Ir3Co2 (Cmmm)

Ir3Co2 was built from Rh3Co2 (Cmmm) by replacing Rh by Ir.

How was it computed?
Structure relaxed by PBEsol in a DFT program. Relaxed separately: the hybrid HSE06, the machine-learned potential PET-OMat-S and r2SCAN.

Computing times, on virtual CPUs of a shared AMD EPYC server
Method | k-points | One run
PBEsol | 10×10×14 | 96 s on 1 CPU
r2SCAN | 10×10×14 | 86 s on 1 CPU
HSE06 | 8×8×11 | 77 s on 12 CPUs
PET-OMat-S | n/a | under 1 s on 1 CPU
PBEsol+DMFT (w2dynamics) | 14×10×10 | not given
One run is the wall time to compute the 5-atom cell from scratch, at fixed geometry with those k-points, plus any analysis of its bands, orbitals and charges, which differs between methods. DMFT's k-points and times are for primitive cells, which can have fewer atoms, and one run covers its bands and all the iterations of its loop.

HSE06 tends to make a metal's bands too wide and its moments too large, so a GGA is often nearer to measurement. The density of states is a broadened average over interpolated bands, and can be 20% or more from the value at the Fermi level itself. Bulk Ir3Co2 was computed with parallel spins. At its relaxed geometry under PBEsol, one antiparallel start ends within 15 meV per magnetic atom, so the true order is left open.

Where are the atoms?
data_Ir3Co2
_symmetry_space_group_name_H-M 'Cmmm'
_symmetry_Int_Tables_number 65
_cell_length_a 3.895
_cell_length_b 12.34
_cell_length_c 2.64
_cell_angle_alpha 90
_cell_angle_beta 90
_cell_angle_gamma 90
loop_
_atom_site_label
_atom_site_fract_x
_atom_site_fract_y
_atom_site_fract_z
Co1 0 0.2026 0
Ir1 0 0 0
Ir2 0 0.3879 0.5

What does the calculation predict?
Property | PBEsol | HSE06 | PET-OMat-S | r2SCAN
Formation energy (eV/atom) | 0.077 | −0.035 | 0.063 | n/a
Spin moment per atom (μB) | 0.69 | 0.86 | n/a | 0.92
Volume per atom (Å³) | 12.69 | 13.44 | 13.16 | n/a
Bulk modulus (GPa) | 312 | n/a | 257 | n/a
Density of states at E_F (states/eV per atom) | 1.16 | 0.54 | n/a | 0.91
Shear modulus (GPa) | 165 | n/a | 140 | n/a
Debye temperature from elasticity (K) | 428 | n/a | 396 | n/a
Highest phonon at Γ (cm⁻¹) | 343 | n/a | 317 | n/a

It has no band gap in PBEsol, and the states at the Fermi level are mainly Ir d and Co d. It has none in HSE06 either. Dynamical mean-field theory (PBEsol+DMFT in w2dynamics; U = 7.3 eV and J = 0.88 eV on Co d) describes the paramagnet at 600 K. Such results depend on U and J. The paramagnet is a Fermi liquid. It has a mass enhancement of 1.5 and no large unscreened d moment.

What is known of its stability?
At 0 K, PBEsol finds no imaginary vibration at the zone centre. In PBEsol it is unstable against its elements.